Tetragonal BaLaCoSe4 from first principles

BaLaCoSe4 was modelled from BaLaFeO4 (I4mm) by replacing Fe by Co, then replacing O by Se.

Our DFT code relaxed the cell in r2SCAN, with our DFT code's soft PAW datasets, plane waves to 500 eV, Gaussian smearing of 0.1 eV. A copy was also relaxed with the hybrid HSE06 (our DFT code) and PBEsol (our DFT code).

Computing times, on virtual CPUs of a shared AMD EPYC server
Method | k-points | One run
r2SCAN (our DFT code) | 9×9×9 | 2.6 min on 1 CPU
PBEsol (our DFT code) | 9×9×9 | 79 s on 1 CPU
r2SCAN (our DFT code, second run) | 9×9×9 | 1.7 min on 1 CPU
mBEEF (VASP) | 9×9×9 | not given
HSE06 (our DFT code) | 7×7×7 | 79 s on 8 CPUs
PBEsol+DMFT (w2dynamics) | 8×8×8 | not given
One run is the wall time to compute the 7-atom cell from scratch, at fixed geometry with those k-points, plus any analysis of its bands, orbitals and charges, which differs between methods. DMFT's k-points and times are for primitive cells, which can have fewer atoms, and one run covers its bands and all the iterations of its loop.

A machine-learned potential finds that this structure, once disturbed, distorts and gains at least 20 meV per atom. The properties listed below are for a state with no moment on Co. Bulk BaLaCoSe4 was computed without spin, since parallel spins gain little or nothing in it. At its relaxed geometry under PBEsol, an antiparallel start keeps its moments and ends about 15 meV per magnetic atom lower, which may be the k-mesh's error, so whether it is magnetic is left open. HSE06 tends to make a metal's bands too wide and its moments too large, so a GGA is often nearer to measurement. The density of states is a broadened average over interpolated bands, and can be 20% or more from the value at the Fermi level itself.

data_BaLaCoSe4
_symmetry_space_group_name_H-M 'I4mm'
_symmetry_Int_Tables_number 107
_cell_length_a 4.561
_cell_length_b 4.561
_cell_length_c 17.46
_cell_angle_alpha 90
_cell_angle_beta 90
_cell_angle_gamma 90
loop_
_atom_site_label
_atom_site_fract_x
_atom_site_fract_y
_atom_site_fract_z
Se1 0 0 0.5526
Se2 0 0 0.188
Se3 0 0.5 0.3507
Co1 0 0 0.318
Ba1 0 0 0.0009
La1 0 0 0.7225

Property | r2SCAN | HSE06 | PBEsol
Formation energy (eV/atom) | −1.509 | −1.446 | −1.345
Volume per atom (Å³) | 25.94 | 25.89 | 24.53
Bulk modulus (GPa) | n/a | 51 | 55
Density of states at E_F (states/eV per atom) | 0.34 | 0.09 | 0.54
Shear modulus (GPa) | n/a | n/a | 21
Debye temperature from elasticity (K) | n/a | n/a | 209

It has no band gap in r2SCAN, and the states at the Fermi level are mainly Se p and Co d. It has none in HSE06 either. Dynamical mean-field theory (PBEsol+DMFT in w2dynamics; U = 8.1 eV and J = 0.88 eV on Co d; a static U of 3 eV on Se p; no 4f states) describes the paramagnet at 600 K. Such results depend on U and J, and some true Mott insulators stay metals. The paramagnet is a Fermi liquid. It has a mass enhancement of 1.7 and no large unscreened d moment.

At 0 K, r2SCAN finds no imaginary vibration at the zone centre.